Relaxed structures: GaAl6BN8

In GaAl6BN8, one Al atom in 12 (site 2 of 2) was replaced by Mg or Ge. All runs used one cell of 32 atoms, in which the atoms and the lattice relaxed.

GaAl6BN8 (P-4m2), relaxed in MS0 (VASP):
{"group": "P-4m2", "cell": {"a": 6.084, "c": 4.279}, "sites": [["Al", "2g", 0, 0.5, 0.9962], ["Al", "4i", 0.2409, 0.2409, 0.5], ["B", "1a", 0, 0, 0], ["Ga", "1b", 0.5, 0.5, 0], ["N", "4j", 0, 0.225, 0.2208], ["N", "4k", 0.2412, 0.5, 0.7336]]}

GaAl6BN8 (P-4m2), relaxed in HSE06 (our DFT code):
{"group": "P-4m2", "cell": {"a": 6.08, "c": 4.271}, "sites": [["Al", "2g", 0, 0.5, 0.9959], ["Al", "4i", 0.2405, 0.2405, 0.5], ["B", "1a", 0, 0, 0], ["Ga", "1b", 0.5, 0.5, 0], ["N", "4j", 0, 0.2243, 0.2198], ["N", "4k", 0.2413, 0.5, 0.7334]]}

Mg substituting for Al (site 2 of 2) in GaAl6BN8 (P-4m2), 1 in 12, relaxed in r2SCAN (our DFT code):
{"group": "Fmm2", "cell": {"a": 12.218, "b": 12.328, "c": 8.535}, "sites": [["Al", "4a", 0, 0, 0.2472], ["Al", "8b", 0.25, 0.25, 0.2517], ["Al", "16e", 0.1202, 0.1293, 0.5005], ["Al", "16e", 0.1209, 0.131, 0.0001], ["B", "8c", 0, 0.2482, 0.2543], ["Ga", "8d", 0.249, 0, 0.2491], ["Mg", "4a", 0, 0, 0.7558], ["N", "8c", 0, 0.1344, 0.36], ["N", "8c", 0, 0.1497, 0.866], ["N", "8d", 0.1192, 0, 0.1129], ["N", "8d", 0.1276, 0, 0.6102], ["N", "16e", 0.1133, 0.2498, 0.6402], ["N", "16e", 0.25, 0.1295, 0.3813]]}

Mg substituting for Al (site 2 of 2) in GaAl6BN8 (P-4m2), 1 in 12, relaxed in PBEsol (our DFT code):
{"group": "Fmm2", "cell": {"a": 12.228, "b": 12.348, "c": 8.534}, "sites": [["Al", "4a", 0, 0, 0.2478], ["Al", "8b", 0.25, 0.25, 0.2512], ["Al", "16e", 0.1199, 0.1296, 0.5006], ["Al", "16e", 0.1207, 0.1312, 0.0001], ["B", "8c", 0, 0.2478, 0.2538], ["Ga", "8d", 0.249, 0, 0.2492], ["Mg", "4a", 0, 0, 0.7567], ["N", "8c", 0, 0.1352, 0.359], ["N", "8c", 0, 0.1502, 0.8653], ["N", "8d", 0.1193, 0, 0.1128], ["N", "8d", 0.1275, 0, 0.6102], ["N", "16e", 0.1123, 0.2499, 0.6411], ["N", "16e", 0.2499, 0.1294, 0.3814]]}

Mg substituting for Al (site 2 of 2) in GaAl6BN8 (P-4m2), 1 in 12, relaxed in MS0 (VASP):
{"group": "Fmm2", "cell": {"a": 12.204, "b": 12.314, "c": 8.535}, "sites": [["Al", "4a", 0, 0, 0.2477], ["Al", "8b", 0.25, 0.25, 0.2519], ["Al", "16e", 0.1203, 0.1293, 0.5008], ["Al", "16e", 0.121, 0.1311, 0.9998], ["B", "8c", 0, 0.248, 0.2543], ["Ga", "8d", 0.2483, 0, 0.2481], ["Mg", "4a", 0, 0, 0.7564], ["N", "8c", 0, 0.1344, 0.3603], ["N", "8c", 0, 0.1497, 0.8659], ["N", "8d", 0.1186, 0, 0.1123], ["N", "8d", 0.1276, 0, 0.6105], ["N", "16e", 0.1132, 0.2499, 0.6405], ["N", "16e", 0.2498, 0.1294, 0.3814]]}

Mg substituting for Al (site 2 of 2) in GaAl6BN8 (P-4m2), 1 in 12, relaxed in HSE06 (VASP):
{"group": "Fmm2", "cell": {"a": 12.194, "b": 12.316, "c": 8.521}, "sites": [["Al", "4a", 0, 0, 0.2474], ["Al", "8b", 0.25, 0.25, 0.2518], ["Al", "16e", 0.12, 0.1297, 0.5005], ["Al", "16e", 0.1207, 0.1313, 0.0001], ["B", "8c", 0, 0.2478, 0.2539], ["Ga", "8d", 0.249, 0, 0.2495], ["Mg", "4a", 0, 0, 0.7564], ["N", "8c", 0, 0.1348, 0.3594], ["N", "8c", 0, 0.1499, 0.8656], ["N", "8d", 0.1192, 0, 0.1127], ["N", "8d", 0.1277, 0, 0.6096], ["N", "16e", 0.1128, 0.2498, 0.6408], ["N", "16e", 0.25, 0.1295, 0.8814]]}

Ge substituting for Al (site 2 of 2) in GaAl6BN8 (P-4m2), 1 in 12, relaxed in r2SCAN (our DFT code):
{"group": "Fmm2", "cell": {"a": 12.162, "b": 12.344, "c": 8.527}, "sites": [["Al", "4a", 0, 0, 0.2482], ["Al", "8b", 0.25, 0.25, 0.2521], ["Al", "16e", 0.1195, 0.1307, 0.4997], ["Al", "16e", 0.121, 0.1296, 0.999], ["B", "8c", 0, 0.2457, 0.2491], ["Ga", "8d", 0.2488, 0, 0.2525], ["Ge", "4a", 0, 0, 0.7612], ["N", "8c", 0, 0.135, 0.3592], ["N", "8c", 0, 0.1507, 0.8607], ["N", "8d", 0.119, 0, 0.6174], ["N", "8d", 0.1206, 0, 0.115], ["N", "16e", 0.1131, 0.249, 0.1384], ["N", "16e", 0.2492, 0.1294, 0.3826]]}

Ge substituting for Al (site 2 of 2) in GaAl6BN8 (P-4m2), 1 in 12, relaxed in PBEsol (our DFT code):
{"group": "Fmm2", "cell": {"a": 12.184, "b": 12.317, "c": 8.537}, "sites": [["Al", "4a", 0, 0, 0.2495], ["Al", "8b", 0.25, 0.25, 0.2512], ["Al", "16e", 0.1195, 0.131, 0.4992], ["Al", "16e", 0.1211, 0.1296, 0.0002], ["B", "8c", 0, 0.2465, 0.2478], ["Ga", "8d", 0.2487, 0, 0.2523], ["Ge", "4a", 0, 0, 0.7585], ["N", "8c", 0, 0.1373, 0.3583], ["N", "8c", 0, 0.1467, 0.8597], ["N", "8d", 0.119, 0, 0.6172], ["N", "8d", 0.1206, 0, 0.1159], ["N", "16e", 0.1118, 0.2493, 0.1394], ["N", "16e", 0.2495, 0.1295, 0.3829]]}
